Relaxed structures: Al3B5N8

One point defect at a time was put into Al3B5N8: B vacancy (site 4 of 5); N vacancy (site 7 of 8). The perfect cell has 32 atoms. Its lattice was held, and the atoms relaxed.

A neutral N vacancy (site 7 of 8) in Al3B5N8 (Cm), 32-atom cell, spin-polarized, relaxed in r2SCAN (VASP):
31
Lattice="0 5.5335 0 0.4305 2.7667 -4.7996 -9.1056 -1.3834 0.0133" pbc="T T T"
N -6.73 4.152 -4.641
N -6.682 6.914 -4.629
Al -1.985 4.148 -4.201
Al -2.035 6.918 -4.195
N -0.195 4.145 -4.07
N -0.232 6.921 -4.071
B -4.258 2.934 -3.636
B -4.255 5.368 -3.636
N -2.796 2.771 -3.319
N -2.792 5.529 -3.319
B -6.308 1.382 -2.975
B -6.421 4.15 -2.959
N -4.896 4.151 -2.842
Al -8.885 0.002 -2.366
Al -8.875 2.766 -2.359
N -6.962 2.764 -2.195
N -6.968 5.535 -2.197
B -2.309 2.772 -1.843
B -2.305 5.529 -1.841
N -0.717 2.767 -1.689
N -0.712 5.534 -1.684
N -2.929 1.383 -1.179
B -4.437 4.15 -1.22
N -2.914 4.15 -1.175
B -4.439 1.384 -1.019
B -6.573 0.002 -0.575
B -6.569 2.764 -0.574
N -5.029 0.023 -0.429
N -5.025 2.745 -0.428
Al -9.018 1.39 -0.04
Al -8.986 4.144 -0.036

A neutral N vacancy (site 7 of 8) in Al3B5N8 (Cm), 32-atom cell, spin-polarized, relaxed in PBEsol (VASP):
31
Lattice="0 5.5233 0 0.4295 2.7616 -4.7901 -9.1204 -1.3808 0.01" pbc="T T T"
N -6.724 4.145 -4.628
N -6.676 6.902 -4.61
Al -1.982 4.14 -4.2
Al -2.034 6.905 -4.19
N -0.187 4.137 -4.062
N -0.229 6.909 -4.063
B -4.257 2.944 -3.643
B -4.255 5.343 -3.642
N -2.81 2.766 -3.312
N -2.806 5.518 -3.313
B -6.348 1.38 -2.959
B -6.432 4.143 -2.959
N -4.906 4.143 -2.836
Al -8.901 0 -2.356
Al -8.892 2.762 -2.35
N -6.96 2.755 -2.188
N -6.966 5.529 -2.19
B -2.323 2.768 -1.839
B -2.321 5.517 -1.837
N -0.743 2.761 -1.687
N -0.743 5.523 -1.684
N -2.944 1.381 -1.19
B -4.452 4.142 -1.216
N -2.928 4.143 -1.181
B -4.448 1.381 -1.021
B -6.58 0.002 -0.57
B -6.575 2.759 -0.569
N -5.035 0.02 -0.431
N -5.031 2.743 -0.431
Al -9.02 1.388 -0.05
Al -8.989 4.135 -0.049
